Relaxed structures: Hf3NbN4

Biaxial strain was applied to Hf3NbN4 in the (0001) plane. Positive strain is tensile. Indices refer to the conventional cell of the ordered crystal (R-3m). On the cubic axes of the simpler crystal in which Nb and Hf aren't told apart, (0001) is of the type {111}. The atoms and the rest of the lattice relaxed, so that the only stress is the imposed one.

Hf3NbN4 (R-3m), -1% biaxial strain in the (0001) plane, relaxed in PBE (VASP):
{"group": "R-3m", "cell": {"a": 3.16, "c": 31.434}, "sites": [["Hf", "3a", 0, 0, 0], ["Hf", "6c", 0, 0, 0.2486], ["N", "6c", 0, 0, 0.1247], ["N", "6c", 0, 0, 0.3759], ["Nb", "3b", 0, 0, 0.5]]}

Hf3NbN4 (R-3m), -2% biaxial strain in the (0001) plane, relaxed in PBE (VASP):
{"group": "R-3m", "cell": {"a": 3.128, "c": 31.733}, "sites": [["Hf", "3a", 0, 0, 0], ["Hf", "6c", 0, 0, 0.2487], ["N", "6c", 0, 0, 0.1247], ["N", "6c", 0, 0, 0.376], ["Nb", "3b", 0, 0, 0.5]]}

Hf3NbN4 (R-3m), -3% biaxial strain in the (0001) plane, relaxed in PBE (VASP):
{"group": "R-3m", "cell": {"a": 3.096, "c": 32.053}, "sites": [["Hf", "3a", 0, 0, 0], ["Hf", "6c", 0, 0, 0.2489], ["N", "6c", 0, 0, 0.1246], ["N", "6c", 0, 0, 0.376], ["Nb", "3b", 0, 0, 0.5]]}

Hf3NbN4 (R-3m), -3% biaxial strain in the (0001) plane, other dimensions held, relaxed in PBE (VASP):
{"group": "R-3m", "cell": {"a": 3.096, "c": 31.143}, "sites": [["Hf", "3a", 0, 0, 0], ["Hf", "6c", 0, 0, 0.2487], ["N", "6c", 0, 0, 0.1249], ["N", "6c", 0, 0, 0.3759], ["Nb", "3b", 0, 0, 0.5]]}
